Crystal record: LaCu2AsP (Cmcm)

LaCu2AsP was modelled from LaCu2P2 (I4/mmm) by replacing 50% of the P by As in an ordered pattern.

How was it computed?
We optimised the atoms and lattice with plane-wave r2SCAN in VASP, keeping the symmetry. For comparison we relaxed it with PBEsol (GPAW) and the machine-learned potential MACE-MPA-0.

Computing times, on virtual CPUs of a shared AMD EPYC server
Method | k-points | One run
r2SCAN (VASP) | 6×6×6 | not given
r2SCAN (GPAW) | 6×6×6 | 4.8 min on 8 CPUs
PBEsol (GPAW) | 6×6×6 | 6.9 min on 4 CPUs
mBEEF (VASP) | 6×6×6 | not given
MACE-MPA-0 | n/a | under 1 s on 1 CPU
One run is the wall time to compute the 10-atom cell from scratch, at fixed geometry with those k-points, plus any analysis of its bands, orbitals and charges, which differs between methods.

The formation energy's elemental references include orthorhombic P. The density of states is a broadened average over interpolated bands, and can be 20% or more from the value at the Fermi level itself.

Where are the atoms?
The crystal is orthorhombic (Cmcm). Its primitive cell in POSCAR format:
LaCu2AsP
1.0
-3.9665 3.9665 0
-3.9898 -3.9898 0
1.9949 1.9949 5.6446
As P Cu La
2 2 4 2
Direct
0 0.3695 0.7391
0.5 0.1305 0.2609
0.5 0.869 0.738
0 0.631 0.262
0.75 0.5176 0.5
0.25 0.9824 0.5
0.75 0.9824 0.5
0.25 0.5176 0.5
0 0.0035 0.007
0.5 0.4965 0.993

What is known of its stability?
At 0 K, MACE-MPA-0 finds no imaginary vibration in a supercell of 80 atoms.

What does the calculation predict?
Formation energy (eV/atom): r2SCAN gives −0.801, PBEsol gives −0.741, MACE-MPA-0 gives −0.720
Volume per atom (Å³): r2SCAN gives 17.87, PBEsol gives 17.29, MACE-MPA-0 gives 17.87
Bulk modulus (GPa): MACE-MPA-0 gives 85
Density of states within 0.4 eV of E_F (states/eV per atom): r2SCAN gives 0.35, PBEsol gives 0.36

It has no band gap in r2SCAN.